Computed properties of TiPtSiGe (Pmc21)

The starting structure is that of PtSi (Pnma), with 1/2 of the Si replaced by Ge and 1/2 of the Pt replaced by Ti in one ordered arrangement.

Structure relaxed by PBE in the program GPAW. Relaxed separately: the machine-learned potential PET-OMAD-S.

Computing times, on virtual CPUs of a shared server
Method | k-points | One run
PBE (GPAW) | 12×6×7 | 1.9 min on 8 CPUs
r2SCAN (VASP) | 12×6×7 | not given
PET-OMAD-S | n/a | under 1 s on 1 CPU
One run is the wall time to compute the 8-atom cell from scratch, at fixed geometry with those k-points, plus any analysis of its bands, orbitals and charges, which differs between methods.

The density of states is a broadened average over interpolated bands, and can be 20% or more from the value at the Fermi level itself.

The crystal is orthorhombic (Pmc21). Its primitive cell in POSCAR format:
TiPtSiGe
1.0
3.3225 0 0
0 6.5598 0
0 0 5.9848
Si Ti Ge Pt
2 2 2 2
Direct
0 0.7027 0.6788
0 0.2973 0.1788
0.5 0.4435 0.4934
0.5 0.5565 0.9934
0.5 0.8184 0.324
0.5 0.1816 0.824
0 0.0721 0.5038
0 0.9279 0.0038

At 0 K, PBE in the program VASP finds no imaginary vibration at the zone centre.

Property | PBE | PET-OMAD-S
Formation energy (eV/atom) | −0.487 | −0.571
Volume per atom (Å³) | 16.30 | 15.44
Bulk modulus (GPa) | n/a | 148
Density of states at E_F (states/eV per atom) | 0.62 | n/a
Highest phonon at Γ (cm⁻¹) | n/a | 398

It has no band gap in PBE.